CoCuAgAl2 (Cmcm)

This crystal was derived from CoCu2Al2 (I4/mmm; itself made from Al by substitution) by replacing 50% of the Cu by Ag in an ordered pattern.

We optimised the atoms and lattice with plane-wave PBEsol in VASP, keeping the symmetry. We then ran OFR2 (VASP) on the result. For comparison we relaxed it with the machine-learned potential SevenNet-0 and r2SCAN (VASP).

Computing times, on virtual CPUs of a shared Intel Xeon server
Method | k-points | One run
PBEsol (VASP) | 8×8×8 | not given
OFR2 (VASP) | 8×8×8 | not given
r2SCAN (VASP) | 8×8×8 | not given
SevenNet-0 | n/a | under 1 s on 1 CPU
PBEsol+DMFT (w2dynamics) | 10×10×10 | 12 min on 8 CPUs
One run is the wall time to compute the 10-atom cell from scratch, at fixed geometry with those k-points, plus any analysis of its bands, orbitals and charges, which differs between methods. DMFT's k-points and times are for primitive cells, which can have fewer atoms, and one run covers its bands and all the iterations of its loop.

OFR2 is an orbital-free form of r2SCAN, made for metals, which takes the density's Laplacian in place of the kinetic energy density. The density of states is a broadened average over interpolated bands, and can be 20% or more from the value at the Fermi level itself. Bulk CoCuAgAl2 was computed with parallel spins. At its relaxed geometry under PBEsol, one antiparallel start ends about 215 meV per magnetic atom higher, and no other order was tried. The k-mesh alone can make changes of about 3% in the density of states, so its trend here is hardly resolved.

Property | PBEsol | SevenNet-0 | OFR2 | r2SCAN
Formation energy (eV/atom) | 0.152 | 0.118 | n/a | 0.141
Spin moment per atom (μB) | 0.32 | n/a | 0.34 | 0.38
Volume per atom (Å³) | 13.96 | 14.37 | n/a | 14.22
Density of states within 0.4 eV of E_F (states/eV per atom) | 0.77 | n/a | 0.56 | 0.44

It has no band gap in PBEsol, and the states at the Fermi level are mainly Co d. Dynamical mean-field theory (PBEsol+DMFT in w2dynamics; U = 7.3 eV and J = 0.88 eV on Co d) describes the paramagnet at 600 K. Such results depend on U and J. The paramagnet is a metal whose quasiparticles are damped, so its mass enhancement is rough. It has a mass enhancement of 6.6 and unscreened d moments of up to 1.6 μB.

At 0 K, SevenNet-0 finds it unstable, with imaginary vibration at the zone centre (down to 52i cm⁻¹). In PBEsol it is unstable against its elements.

The crystal is orthorhombic (Cmcm). Its primitive cell in fractional coordinates:
a, b, c = 3.839, 3.837, 9.669 Å; α, β, γ = 78.56°, 90°, 90°
Al 0.5 0.8065 0.387
Al 0 0.3056 0.3888
Al 0 0.6935 0.613
Al 0.5 0.1944 0.6112
Co 0 0.5001 0.9999
Co 0.5 0.9999 0.0001
Ag 0 0.9049 0.1903
Ag 0.5 0.5951 0.8097
Cu 0.5 0.4079 0.1843
Cu 0 0.0921 0.8157